Relaxed structures: LaYPt2

Biaxial strain was applied to LaYPt2 in the (001) plane. Positive strain is tensile. Indices refer to the conventional cell of the ordered crystal (Amm2). The atoms and the rest of the lattice relaxed, so that the only stress is the imposed one.

LaYPt2 (Amm2), relaxed in LDA (GPAW):
{"group": "Amm2", "cell": {"a": 4.448, "b": 3.789, "c": 10.586}, "sites": [["La", "2a", 0, 0, 0.9993], ["Pt", "2a", 0, 0, 0.7276], ["Pt", "2b", 0.5, 0, 0.5515], ["Y", "2b", 0.5, 0, 0.2738]]}

LaYPt2 (Amm2), relaxed in MS-B86bl (VASP):
{"group": "Amm2", "cell": {"a": 4.513, "b": 3.88, "c": 10.748}, "sites": [["La", "2a", 0, 0, 0.999], ["Pt", "2a", 0, 0, 0.7251], ["Pt", "2b", 0.5, 0, 0.554], ["Y", "2b", 0.5, 0, 0.274]]}

LaYPt2 (Amm2), relaxed in HISS (our DFT code):
{"group": "Amm2", "cell": {"a": 4.604, "b": 3.853, "c": 10.729}, "sites": [["La", "2a", 0, 0, 0.9999], ["Pt", "2a", 0, 0, 0.7256], ["Pt", "2b", 0.5, 0, 0.5538], ["Y", "2b", 0.5, 0, 0.2728]]}

LaYPt2 (Amm2), relaxed in optB88-vdW (CP2K):
{"group": "Amm2", "cell": {"a": 4.55, "b": 3.889, "c": 10.888}, "sites": [["La", "2a", 0, 0, 0.9998], ["Pt", "2a", 0, 0, 0.7292], ["Pt", "2b", 0.5, 0, 0.5497], ["Y", "2b", 0.5, 0, 0.2734]]}

LaYPt2 (Amm2), -0.8% biaxial strain in the (001) plane, relaxed in r2SCAN (our DFT code):
{"group": "Amm2", "cell": {"a": 4.487, "b": 3.847, "c": 10.899}, "sites": [["La", "2a", 0, 0, 0.9997], ["Pt", "2a", 0, 0, 0.7286], ["Pt", "2b", 0.5, 0, 0.5504], ["Y", "2b", 0.5, 0, 0.2735]]}

LaYPt2 (Amm2), -0.8% biaxial strain in the (001) plane, relaxed in PBEsol (our DFT code):
{"group": "Amm2", "cell": {"a": 4.453, "b": 3.792, "c": 10.765}, "sites": [["La", "2a", 0, 0, 0.9994], ["Pt", "2a", 0, 0, 0.7276], ["Pt", "2b", 0.5, 0, 0.5511], ["Y", "2b", 0.5, 0, 0.274]]}

LaYPt2 (Amm2), -0.8% biaxial strain in the (001) plane, relaxed in MS-B86bl (VASP):
{"group": "Amm2", "cell": {"a": 4.477, "b": 3.849, "c": 10.839}, "sites": [["La", "2a", 0, 0, 0.999], ["Pt", "2a", 0, 0, 0.7255], ["Pt", "2b", 0.5, 0, 0.5535], ["Y", "2b", 0.5, 0, 0.2741]]}

LaYPt2 (Amm2), -0.8% biaxial strain in the (001) plane, relaxed in r2SCAN+SOC (our DFT code):
{"group": "Amm2", "cell": {"a": 4.473, "b": 3.853, "c": 10.887}, "sites": [["La", "2a", 0, 0, 0.9991], ["Pt", "2a", 0, 0, 0.7271], ["Pt", "2b", 0.5, 0, 0.552], ["Y", "2b", 0.5, 0, 0.2739]]}

LaYPt2 (Amm2), -0.8% biaxial strain in the (001) plane, relaxed in HISS (our DFT code):
{"group": "Amm2", "cell": {"a": 4.568, "b": 3.822, "c": 10.82}, "sites": [["La", "2a", 0, 0, 0.9998], ["Pt", "2a", 0, 0, 0.7259], ["Pt", "2b", 0.5, 0, 0.5535], ["Y", "2b", 0.5, 0, 0.2729]]}

LaYPt2 (Amm2), -0.8% biaxial strain in the (001) plane, relaxed in HSE06 (our DFT code):
{"group": "Amm2", "cell": {"a": 4.552, "b": 3.821, "c": 10.82}, "sites": [["La", "2a", 0, 0, 0.9998], ["Pt", "2a", 0, 0, 0.7265], ["Pt", "2b", 0.5, 0, 0.5526], ["Y", "2b", 0.5, 0, 0.2732]]}

LaYPt2 (Amm2), +0.8% biaxial strain in the (001) plane, relaxed in r2SCAN (our DFT code):
{"group": "Amm2", "cell": {"a": 4.56, "b": 3.91, "c": 10.712}, "sites": [["La", "2a", 0, 0, 0.9997], ["Pt", "2a", 0, 0, 0.7277], ["Pt", "2b", 0.5, 0, 0.5513], ["Y", "2b", 0.5, 0, 0.2734]]}

LaYPt2 (Amm2), +0.8% biaxial strain in the (001) plane, relaxed in PBEsol (our DFT code):
{"group": "Amm2", "cell": {"a": 4.525, "b": 3.853, "c": 10.591}, "sites": [["La", "2a", 0, 0, 0.9995], ["Pt", "2a", 0, 0, 0.7268], ["Pt", "2b", 0.5, 0, 0.552], ["Y", "2b", 0.5, 0, 0.2738]]}

LaYPt2 (Amm2), +0.8% biaxial strain in the (001) plane, relaxed in MS-B86bl (VASP):
{"group": "Amm2", "cell": {"a": 4.549, "b": 3.911, "c": 10.66}, "sites": [["La", "2a", 0, 0, 0.999], ["Pt", "2a", 0, 0, 0.7246], ["Pt", "2b", 0.5, 0, 0.5546], ["Y", "2b", 0.5, 0, 0.2739]]}

LaYPt2 (Amm2), +0.8% biaxial strain in the (001) plane, relaxed in r2SCAN+SOC (our DFT code):
{"group": "Amm2", "cell": {"a": 4.546, "b": 3.915, "c": 10.7}, "sites": [["La", "2a", 0, 0, 0.9991], ["Pt", "2a", 0, 0, 0.7262], ["Pt", "2b", 0.5, 0, 0.553], ["Y", "2b", 0.5, 0, 0.2738]]}

LaYPt2 (Amm2), +0.8% biaxial strain in the (001) plane, relaxed in HISS (our DFT code):
{"group": "Amm2", "cell": {"a": 4.641, "b": 3.884, "c": 10.644}, "sites": [["La", "2a", 0, 0, 0.9999], ["Pt", "2a", 0, 0, 0.7252], ["Pt", "2b", 0.5, 0, 0.5543], ["Y", "2b", 0.5, 0, 0.2728]]}

LaYPt2 (Amm2), +0.8% biaxial strain in the (001) plane, relaxed in HSE06 (our DFT code):
{"group": "Amm2", "cell": {"a": 4.625, "b": 3.883, "c": 10.643}, "sites": [["La", "2a", 0, 0, 0.9999], ["Pt", "2a", 0, 0, 0.7257], ["Pt", "2b", 0.5, 0, 0.5534], ["Y", "2b", 0.5, 0, 0.2731]]}

LaYPt2 (Amm2), +1.6% biaxial strain in the (001) plane, relaxed in r2SCAN (our DFT code):
{"group": "Amm2", "cell": {"a": 4.596, "b": 3.941, "c": 10.624}, "sites": [["La", "2a", 0, 0, 0.9997], ["Pt", "2a", 0, 0, 0.7271], ["Pt", "2b", 0.5, 0, 0.552], ["Y", "2b", 0.5, 0, 0.2733]]}

LaYPt2 (Amm2), +1.6% biaxial strain in the (001) plane, relaxed in PBEsol (our DFT code):
{"group": "Amm2", "cell": {"a": 4.561, "b": 3.884, "c": 10.509}, "sites": [["La", "2a", 0, 0, 0.9995], ["Pt", "2a", 0, 0, 0.7262], ["Pt", "2b", 0.5, 0, 0.5526], ["Y", "2b", 0.5, 0, 0.2738]]}

LaYPt2 (Amm2), +1.6% biaxial strain in the (001) plane, relaxed in LDA (GPAW):
{"group": "Amm2", "cell": {"a": 4.519, "b": 3.849, "c": 10.418}, "sites": [["La", "2a", 0, 0, 0.9994], ["Pt", "2a", 0, 0, 0.7265], ["Pt", "2b", 0.5, 0, 0.5525], ["Y", "2b", 0.5, 0, 0.2737]]}

LaYPt2 (Amm2), +1.6% biaxial strain in the (001) plane, relaxed in MS-B86bl (VASP):
{"group": "Amm2", "cell": {"a": 4.586, "b": 3.942, "c": 10.574}, "sites": [["La", "2a", 0, 0, 0.999], ["Pt", "2a", 0, 0, 0.724], ["Pt", "2b", 0.5, 0, 0.5553], ["Y", "2b", 0.5, 0, 0.2739]]}

LaYPt2 (Amm2), +1.6% biaxial strain in the (001) plane, relaxed in r2SCAN+SOC (our DFT code):
{"group": "Amm2", "cell": {"a": 4.582, "b": 3.946, "c": 10.611}, "sites": [["La", "2a", 0, 0, 0.9991], ["Pt", "2a", 0, 0, 0.7256], ["Pt", "2b", 0.5, 0, 0.5536], ["Y", "2b", 0.5, 0, 0.2738]]}

LaYPt2 (Amm2), +1.6% biaxial strain in the (001) plane, relaxed in HISS (our DFT code):
{"group": "Amm2", "cell": {"a": 4.678, "b": 3.914, "c": 10.563}, "sites": [["La", "2a", 0, 0, 0.9999], ["Pt", "2a", 0, 0, 0.7246], ["Pt", "2b", 0.5, 0, 0.5548], ["Y", "2b", 0.5, 0, 0.2728]]}

LaYPt2 (Amm2), +1.6% biaxial strain in the (001) plane, relaxed in HSE06 (our DFT code):
{"group": "Amm2", "cell": {"a": 4.662, "b": 3.914, "c": 10.563}, "sites": [["La", "2a", 0, 0, 0.9999], ["Pt", "2a", 0, 0, 0.7252], ["Pt", "2b", 0.5, 0, 0.554], ["Y", "2b", 0.5, 0, 0.273]]}

LaYPt2 (Amm2), +1.6% biaxial strain in the (001) plane, relaxed in optB88-vdW (CP2K):
{"group": "Amm2", "cell": {"a": 4.624, "b": 3.951, "c": 10.723}, "sites": [["La", "2a", 0, 0, 0.0002], ["Pt", "2a", 0, 0, 0.7281], ["Pt", "2b", 0.5, 0, 0.5505], ["Y", "2b", 0.5, 0, 0.2734]]}

LaYPt2 (Amm2), +1.6% biaxial strain in the (001) plane, other dimensions held, relaxed in r2SCAN (our DFT code):
{"group": "Amm2", "cell": {"a": 4.596, "b": 3.941, "c": 10.801}, "sites": [["La", "2a", 0, 0, 0.0001], ["Pt", "2a", 0, 0, 0.7275], ["Pt", "2b", 0.5, 0, 0.5517], ["Y", "2b", 0.5, 0, 0.2729]]}

LaYPt2 (Amm2), +1.6% biaxial strain in the (001) plane, other dimensions held, relaxed in PBEsol (our DFT code):
{"group": "Amm2", "cell": {"a": 4.561, "b": 3.884, "c": 10.675}, "sites": [["La", "2a", 0, 0, 0.9999], ["Pt", "2a", 0, 0, 0.7264], ["Pt", "2b", 0.5, 0, 0.5525], ["Y", "2b", 0.5, 0, 0.2733]]}

LaYPt2 (Amm2), +1.6% biaxial strain in the (001) plane, other dimensions held, relaxed in MS-B86bl (VASP):
{"group": "Amm2", "cell": {"a": 4.586, "b": 3.942, "c": 10.748}, "sites": [["La", "2a", 0, 0, 0.9995], ["Pt", "2a", 0, 0, 0.7241], ["Pt", "2b", 0.5, 0, 0.5551], ["Y", "2b", 0.5, 0, 0.2733]]}

LaYPt2 (Amm2), +1.6% biaxial strain in the (001) plane, other dimensions held, relaxed in r2SCAN+SOC (our DFT code):
{"group": "Amm2", "cell": {"a": 4.582, "b": 3.946, "c": 10.791}, "sites": [["La", "2a", 0, 0, 0.9995], ["Pt", "2a", 0, 0, 0.7259], ["Pt", "2b", 0.5, 0, 0.5534], ["Y", "2b", 0.5, 0, 0.2733]]}

LaYPt2 (Amm2), +1.6% biaxial strain in the (001) plane, other dimensions held, relaxed in HISS (our DFT code):
{"group": "Amm2", "cell": {"a": 4.678, "b": 3.914, "c": 10.728}, "sites": [["La", "2a", 0, 0, 0.0003], ["Pt", "2a", 0, 0, 0.7247], ["Pt", "2b", 0.5, 0, 0.5548], ["Y", "2b", 0.5, 0, 0.2722]]}

LaYPt2 (Amm2), +1.6% biaxial strain in the (001) plane, other dimensions held, relaxed in HSE06 (our DFT code):
{"group": "Amm2", "cell": {"a": 4.662, "b": 3.914, "c": 10.727}, "sites": [["La", "2a", 0, 0, 0.0003], ["Pt", "2a", 0, 0, 0.7253], ["Pt", "2b", 0.5, 0, 0.554], ["Y", "2b", 0.5, 0, 0.2726]]}
